CdAl2Se3Te (P1)

This crystal was modelled from CdGa2Se3Te (P1) by replacing Ga by Al.

How was it computed?
r2SCAN: meta-GGA DFT (our DFT code), gave the structure
HSE06: hybrid DFT (VASP), at the r2SCAN geometry
PBEsol: plane-wave DFT (our DFT code), relaxed for itself

Computing times, on virtual CPUs of a shared AMD EPYC server
Method | k-points | One run
r2SCAN (our DFT code) | 5×5×5 | 2.1 min on 1 CPU
PBEsol (our DFT code) | 5×5×5 | 76 s on 1 CPU
r2SCAN+D3(BJ)-ATM (our DFT code) | 5×5×5 | 76 s on 1 CPU
HSE06 (VASP) | 3×3×3 | not given
DD-RSH-CAM (our DFT code) | 3×3×3 | 80 s on 1 CPU
One run is the wall time to compute the 7-atom cell from scratch, at fixed geometry with those k-points, plus any analysis of its bands, orbitals and charges, which differs between methods. One run of DD-RSH-CAM (our DFT code) leaves out the run for its permittivity.

Spin-orbit coupling is left out of the properties listed below, though the crystal holds Te.

Where are the atoms?
The crystal is triclinic (P1). Its primitive cell in extended XYZ format, in Å:
7
Lattice="5.896 0.0097 -0.0042 -0.1426 5.9856 0.0009 -2.8289 -2.8615 5.5237" pbc="T T T"
Al 0.145 0.047 5.507
Al 3.071 0.105 2.833
Se -1.26 -1.268 4.056
Se 1.465 1.427 4.045
Se 4.357 1.612 1.469
Cd -2.968 3.119 5.522
Te 1.461 4.317 1.592

Al has 3 Se at 2.40 to 2.41 and 1 Te at 2.62 Å; Cd has 3 Se at 2.67 to 2.68 and 1 Te at 2.81 Å.

What does the calculation predict?
Band gap (eV): r2SCAN gives 2.31, HSE06 gives 2.70, PBEsol gives 1.79
Formation energy (eV/atom): r2SCAN gives −0.869, PBEsol gives −0.675
Volume per atom (Å³): r2SCAN gives 27.84, PBEsol gives 26.91
Mean static permittivity: r2SCAN gives 8.8, PBEsol gives 9.8
Bulk modulus (GPa): PBEsol gives 35
Harmonic-mean electron mass (m_e): r2SCAN gives 0.209, PBEsol gives 0.179

In r2SCAN the valence edge is mainly Te p and Se p.

What is known of its stability?
At 0 K, r2SCAN finds no imaginary vibration at the zone centre.